Relaxed structures: Mg3P2

In Mg3P2, every Mg atom was replaced by Ca, Zn or Cd. Each began in the structure of Mg3P2, and the atoms and the lattice relaxed within its symmetry.

Ca3P2 (P-3m1), relaxed in r2SCAN (VASP):
{"group": "P-3m1", "cell": {"a": 4.679, "c": 7.019}, "sites": [["Ca", "1a", 0, 0, 0], ["Ca", "2d", "1/3", "2/3", 0.3399], ["P", "2d", "1/3", "2/3", 0.77]]}

Zn3P2 (P-3m1), unstable to distortion according to a learned potential, relaxed in r2SCAN (VASP):
{"group": "P-3m1", "cell": {"a": 3.868, "c": 6.393}, "sites": [["P", "2d", "1/3", "2/3", 0.7669], ["Zn", "1a", 0, 0, 0], ["Zn", "2d", "1/3", "2/3", 0.372]]}

Zn3P2 (P-3m1), unstable to distortion according to a learned potential, relaxed in PBEsol (VASP):
{"group": "P-3m1", "cell": {"a": 3.836, "c": 6.343}, "sites": [["P", "2d", "1/3", "2/3", 0.7716], ["Zn", "1a", 0, 0, 0], ["Zn", "2d", "1/3", "2/3", 0.376]]}

Cd3P2 (P-3m1), unstable to distortion according to a learned potential, relaxed in PBEsol (VASP):
{"group": "P-3m1", "cell": {"a": 4.187, "c": 6.85}, "sites": [["Cd", "1a", 0, 0, 0], ["Cd", "2d", "1/3", "2/3", 0.3681], ["P", "2d", "1/3", "2/3", 0.7774]]}
